Relaxed structures: ScGaAl2N4

Biaxial strain was applied to ScGaAl2N4 in the (001) plane. Positive strain is tensile. The atoms and the rest of the lattice relaxed, so that the only stress is the imposed one.

ScGaAl2N4 (P-42m), -1.6% biaxial strain in the (001) plane, relaxed in PBEsol (VASP):
{"group": "P-42m", "cell": {"a": 4.439, "c": 4.65}, "sites": [["Al", "2f", 0, 0.5, 0.5], ["Ga", "1a", 0, 0, 0], ["N", "4n", 0.2422, 0.2422, 0.7313], ["Sc", "1d", 0.5, 0.5, 0]]}

ScGaAl2N4 (P-42m), -0.8% biaxial strain in the (001) plane, relaxed in PBEsol (VASP):
{"group": "P-42m", "cell": {"a": 4.475, "c": 4.608}, "sites": [["Al", "2f", 0, 0.5, 0.5], ["Ga", "1a", 0, 0, 0], ["N", "4n", 0.2422, 0.2422, 0.7312], ["Sc", "1d", 0.5, 0.5, 0]]}

ScGaAl2N4 (P-42m), +0.8% biaxial strain in the (001) plane, relaxed in PBEsol (VASP):
{"group": "P-42m", "cell": {"a": 4.547, "c": 4.517}, "sites": [["Al", "2f", 0, 0.5, 0.5], ["Ga", "1a", 0, 0, 0], ["N", "4n", 0.2423, 0.2423, 0.731], ["Sc", "1d", 0.5, 0.5, 0]]}

ScGaAl2N4 (P-42m), +1.6% biaxial strain in the (001) plane, relaxed in PBEsol (VASP):
{"group": "P-42m", "cell": {"a": 4.583, "c": 4.468}, "sites": [["Al", "2f", 0, 0.5, 0.5], ["Ga", "1a", 0, 0, 0], ["N", "4n", 0.2423, 0.2423, 0.7309], ["Sc", "1d", 0.5, 0.5, 0]]}

ScGaAl2N4 (P-42m), +1.6% biaxial strain in the (001) plane, other dimensions held, relaxed in PBEsol (VASP):
{"group": "P-42m", "cell": {"a": 4.583, "c": 4.563}, "sites": [["Al", "2f", 0, 0.5, 0.5], ["Ga", "1a", 0, 0, 0], ["N", "4n", 0.2426, 0.2426, 0.7313], ["Sc", "1d", 0.5, 0.5, 0]]}
